Computed properties of Li2Cd2NSb (R3m)

This crystal was built from Li2Mg2NP (R3m; itself made from LiZnN by substitution) by replacing Mg by Cd, then replacing P by Sb.

We optimised the atoms and lattice with plane-wave PBEsol in VASP, keeping the symmetry. For comparison we relaxed it with the machine-learned potential PET-OMat-S.

Computing times, on virtual CPUs of a shared server
Method | k-points | One run
PBEsol (VASP) | 10×10×10 | 3.8 min on 1 CPU
SCAN (VASP) | 10×10×10 | 6 min on 4 CPUs
PET-OMat-S | n/a | under 1 s on 1 CPU
One run is the wall time to compute the 6-atom cell from scratch, at fixed geometry with those k-points, plus any analysis of its bands, orbitals and charges, which differs between methods.

A machine-learned potential finds that this structure, once disturbed, distorts and gains at least 77 meV per atom. The density of states is a broadened average over interpolated bands, and can be 20% or more from the value at the Fermi level itself.

The crystal is trigonal (R3m). Its primitive cell in extended XYZ format, in Å:
6
Lattice="0 -2.128 -3.6858 0 -4.256 0 -6.941 2.128 1.2286" pbc="T T T"
Li -6.36 -2.128 -1.229
Li -2.072 0 0
N -0.072 0 0
Cd -4.762 -4.256 -2.457
Cd -0.606 -2.128 -1.229
Sb -3.482 -2.128 -1.229

Property | Method and value
Formation energy (eV/atom) | PBEsol gives −0.053, PET-OMat-S gives −0.056
Volume per atom (Å³) | PBEsol gives 18.15, PET-OMat-S gives 19.07
Density of states at E_F (states/eV per atom) | PBEsol gives 0.20

It has no band gap in PBEsol.

At 0 K, PET-OMat-S finds it unstable, with imaginary vibration at the zone centre (down to 90i cm⁻¹).